Crystal record: La2PdTe (R-3m)

This crystal was modelled from La2PtSe (R-3m) by replacing Se by Te, then replacing Pt by Pd.

We optimised the atoms and lattice with plane-wave r2SCAN, keeping the symmetry. For comparison we relaxed it with the hybrid HSE06 and PBEsol.

Computing times, on virtual CPUs of a shared AMD EPYC server
Method | k-points | One run
r2SCAN | 9×9×9 | 44 s on 1 CPU
PBEsol | 9×9×9 | 36 s on 1 CPU
r2SCAN+rVV10 | 9×9×9 | 73 s on 1 CPU
HSE06 | 7×7×7 | 37 s on 4 CPUs
HSE03 | 7×7×7 | 33 s on 4 CPUs
One run is the wall time to compute the 4-atom cell from scratch, at fixed geometry with those k-points, plus any analysis of its bands, orbitals and charges, which differs between methods.

HSE06 tends to make a metal's bands too wide and its moments too large, so a GGA is often nearer to measurement. The density of states is a broadened average over interpolated bands, and can be 20% or more from the value at the Fermi level itself.

Property | Method and value
Formation energy (eV/atom) | r2SCAN gives −1.274, HSE06 gives −1.312, PBEsol gives −1.084
Volume per atom (Å³) | r2SCAN gives 31.49, HSE06 gives 31.34, PBEsol gives 29.95
Bulk modulus (GPa) | HSE06 gives 56, PBEsol gives 60
Density of states at E_F (states/eV per atom) | r2SCAN gives 0.60, HSE06 gives 0.40, PBEsol gives 0.64
Shear modulus (GPa) | PBEsol gives 22
Debye temperature from elasticity (K) | PBEsol gives 189

It has no band gap in r2SCAN, and the states at the Fermi level are mainly La d. It has none in HSE06 or HSE03 either.

At 0 K, r2SCAN finds no imaginary vibration at the zone centre.

The crystal is trigonal (R-3m). Its primitive cell in JSON:
{"lattice_angstrom": [[2.1632, 3.7469, 0.0], [-2.1632, 3.7469, 0.0], [0.0, -2.4979, 7.7697]], "species": ["Te", "La", "La", "Pd"], "fractional": [[0.5, 0.5, 0.5], [0.2608, 0.2608, 0.7824], [0.7392, 0.7392, 0.2176], [0.0, 0.0, 0.0]]}